Relaxed structures: Sn2ZnO3

Sheets with different numbers of layers were taken from layered Sn2ZnO3, stacked as in the bulk. Each sheet stands free in vacuum, and its atoms and in-plane lattice relaxed.

A sheet of Sn2ZnO3 (P21/m), 1 layer, relaxed in PBE+D3(BJ) (VASP):
12
Lattice="3.7957 0 0 0 11.5346 0 0 0 15.3486" pbc="T T F"
Sn 2.847 0.783 6.16
Sn 2.847 8.479 6.603
O 2.847 2.906 6.969
O 0.949 0.87 7.369
Zn 2.847 4.781 7.607
O 2.847 10.511 7.552
Zn 0.949 2.796 7.741
O 0.949 8.6 7.797
O 2.847 6.706 7.98
O 0.949 4.67 8.38
Sn 0.949 10.632 8.746
Sn 0.949 6.793 9.188

A sheet of Sn2ZnO3 (P21/m), 2 layers, relaxed in PBE+D3(BJ) (VASP):
24
Lattice="4.1798 0 0 0 10.5428 0 0 0 19.923" pbc="T T F"
Sn 3.135 7.407 6.352
Sn 3.135 0.79 6.819
O 1.045 7.542 7.284
O 1.045 0.549 7.607
O 3.135 9.303 7.617
O 3.135 5.805 7.842
Zn 3.135 3.837 8.143
O 1.045 3.853 8.206
Sn 1.045 9.229 8.629
O 3.135 1.894 8.852
Sn 1.045 5.952 8.879
Zn 1.045 2.018 9.048
Zn 3.135 1.289 10.875
Sn 3.135 7.898 11.044
O 1.045 1.413 11.071
Sn 3.135 4.62 11.294
O 3.135 9.997 11.717
Zn 1.045 10.013 11.78
O 1.045 8.045 12.081
O 3.135 2.758 12.316
O 1.045 4.547 12.306
O 3.135 6.308 12.639
Sn 1.045 2.517 13.104
Sn 1.045 6.443 13.571
